Monoclinic Mg2Zn6S6SeTe from first principles

This crystal was derived from Zn8S6SeTe (Cm; itself made from ZnS by substitution) by replacing 25% of the Zn by Mg in an ordered pattern.

Method
The geometry is from PBEsol (VASP, 450 eV cutoff) under symmetry constraints. Single-point runs followed with the hybrid PBE0@PBE (GPAW).

Computing times, on virtual CPUs of a shared server
Method | k-points | One run
PBEsol (VASP) | 7×4×7 | not given
PBE0@PBE (GPAW) | 4×3×4 | 43 min on 8 CPUs
One run is the wall time to compute the 16-atom cell from scratch, at fixed geometry with those k-points, plus any analysis of its bands, orbitals and charges, which differs between methods.

Spin-orbit coupling is left out of the properties listed below, though the crystal holds Te. The formation energy's elemental references include the S8 molecule.

Structure
The crystal is monoclinic (Cm). Its primitive cell in extended XYZ format, in Å:
16
Lattice="0 3.9044 0 -1.7728 0 6.567 11.5991 -1.9522 6.528" pbc="T T T"
S 10.109 1.952 8.581
S 6.758 0 8.78
S 0.767 0 7.237
S 3.473 1.952 9.014
S 7.694 1.952 5.562
S 1.458 1.952 3.776
Zn 7.831 1.952 7.932
Zn 1.802 0 5.102
Zn 4.484 0 8.199
Zn 6.823 0 11.153
Zn 2.978 1.952 1.914
Zn -0.811 1.952 3.149
Mg 0.157 0 0.328
Mg 5.385 1.952 4.859
Se 4.138 0 5.801
Te 9.322 0 11.751

Properties
Property | Method and value
Band gap (eV) | PBEsol gives 0.64, PBE0@PBE gives 2.33
Formation energy (eV/atom) | PBEsol gives −0.819
Volume per atom (Å³) | PBEsol gives 21.41

In PBEsol the gap is direct; the valence edge is mainly Te p; the conduction edge is mainly Zn s and S s. Local-orbital PBE in the program CP2K has no result, as its relaxation didn't settle in 14 steps.

Stability
At 0 K, the machine-learned potential SevenNet-l3i5+D3(BJ) finds no imaginary vibration in a supercell of 64 atoms. Its PBEsol energy of mixing from Zn8S6SeTe and Mg8S6SeTe in the Cm structure is +38 meV/atom.